BaTiBi2 (Cmcm)

BaTiBi2 was derived from BaTiAs2 (Cmcm) by replacing As by Bi.

Method
r2SCAN: meta-GGA DFT (VASP), gave the structure
PBEsol: plane-wave DFT (VASP), relaxed for itself
SCAN+rVV10: meta-GGA DFT (VASP), relaxed for itself

Computing times, on virtual CPUs of a shared Intel Xeon server
Method | k-points | One run
r2SCAN (VASP) | 5×5×5 | 5.5 min on 2 CPUs
PBEsol (VASP) | 5×5×5 | 4.5 min on 1 CPU
rSCAN (VASP) | 5×5×5 | 8 min on 1 CPU
SCAN+rVV10 (VASP) | 5×5×5 | 3.4 min on 6 CPUs
One run is the wall time to compute the 8-atom cell from scratch, at fixed geometry with those k-points, plus any analysis of its bands, orbitals and charges, which differs between methods.

SCAN+rVV10 is the meta-GGA SCAN with nonlocal correlation for dispersion forces.

Structure
data_BaTiBi2
_symmetry_space_group_name_H-M 'Cmcm'
_symmetry_Int_Tables_number 63
_cell_length_a 4.981
_cell_length_b 19.369
_cell_length_c 5.63
_cell_angle_alpha 90
_cell_angle_beta 90
_cell_angle_gamma 90
loop_
_atom_site_label
_atom_site_fract_x
_atom_site_fract_y
_atom_site_fract_z
Ti1 0 0.7021 0.25
Bi1 0 0.5639 0.25
Bi2 0 0.269 0.25
Ba1 0 0.0892 0.75

Properties
Method | Formation energy (eV/atom) | Volume per atom (Å³)
r2SCAN | −0.584 | 33.95
PBEsol | −0.461 | 32.17
SCAN+rVV10 | −0.568 | 32.60

It has no band gap in r2SCAN. The machine-learned potential MACE-MPA-0+D3(BJ) has no result, as it relaxes the crystal to another structure.